RuTi2C2N (P-3m1)

RuTi2C2N was modelled from HfTi2C2N (P-3m1; itself made from TiC by substitution) by replacing Hf by Ru.

Method
Structure relaxed by PBEsol in a DFT program. Relaxed separately: the machine-learned potential PET-OMat-S.

Computing times, on virtual CPUs of a shared Intel Xeon (Granite Rapids) server
Method | k-points | One run
PBEsol | 14×14×5 | 29 s on 1 CPU
r2SCAN | 14×14×5 | 29 s on 1 CPU
PET-OMat-S | n/a | under 1 s on 1 CPU
One run is the wall time to compute the 6-atom cell from scratch, at fixed geometry with those k-points, plus any analysis of its bands, orbitals and charges, which differs between methods.

The formation energy's elemental references include diamond-cubic C. The plasma energy is the unscreened one, from the bands' slopes on the Fermi surface, which was sampled on a fine grid of its own, and not on the k-mesh. It is not the plasmon's energy, which is shifted by transitions between bands. Among metals that have been measured, Drude fits to optical data mostly come within 10% of such values for simple and noble metals. They are up to about 40% lower for transition metals and their compounds, and lower still for strongly correlated ones. The mean over directions is a root mean square, and can be far from the value in any one direction: here the values in the basal plane and along c differ by a factor of up to 1.7. The product ρλ of resistivity and mean free path follows from the Fermi surface alone, which was sampled on a fine grid of its own, and not on the k-mesh. It assumes one mean free path λ for all electrons, and gives neither ρ nor λ by itself. The smaller it is, the less resistivity a thin film's or wire's surfaces add. As a guide to real films it is rough: among metals that have been measured, fits to resistivity against thickness match it for some, and are larger for most, at times tenfold. The mean over directions is a harmonic one, and can be far from the value in any one direction: here the values in the basal plane and along c differ by a factor of up to 2.4.

Properties
Method | Formation energy (eV/atom) | Volume per atom (Å³) | Drude plasma energy (mean over directions), in eV | Resistivity times mean free path, ρλ (mean over directions), in 10⁻¹⁶ Ω m²
PBEsol | −0.690 | 9.63 | 3.34 | 11.3
PET-OMat-S | −0.641 | 9.91 | n/a | n/a

It has no band gap in PBEsol, and the states at the Fermi level are mainly Ru d and Ti d.

Stability
At 0 K, PBEsol finds no imaginary vibration at the zone centre, though r2SCAN in a DFT program finds it unstable, with imaginary vibration at the zone centre (down to 56i cm⁻¹).

Structure
data_RuTi2C2N
_symmetry_space_group_name_H-M 'P-3m1'
_symmetry_Int_Tables_number 164
_cell_length_a 3.079
_cell_length_b 3.079
_cell_length_c 7.038
_cell_angle_alpha 90
_cell_angle_beta 90
_cell_angle_gamma 120
loop_
_atom_site_label
_atom_site_fract_x
_atom_site_fract_y
_atom_site_fract_z
C1 0.3333 0.6667 0.1615
N1 0 0 0.5
Ti1 0.6667 0.3333 0.3237
Ru1 0 0 0